Relaxed structures: CaS

In CaS, every S atom was replaced by Se or Te. Each began in the structure of CaS, and the atoms and the lattice relaxed within its symmetry.

CaSe (Fm-3m), held on the lattice of CaS, relaxed in PBEsol (Quantum ESPRESSO):
{"group": "Fm-3m", "cell": {"a": 5.632}, "sites": [["Ca", "4a", 0, 0, 0], ["Se", "4b", 0, 0, 0.5]]}

CaSe (Fm-3m), held on the lattice of CaS, relaxed in PBE+D3(BJ) (GPAW):
{"group": "Fm-3m", "cell": {"a": 5.642}, "sites": [["Ca", "4a", 0, 0, 0], ["Se", "4b", 0, 0, 0.5]]}
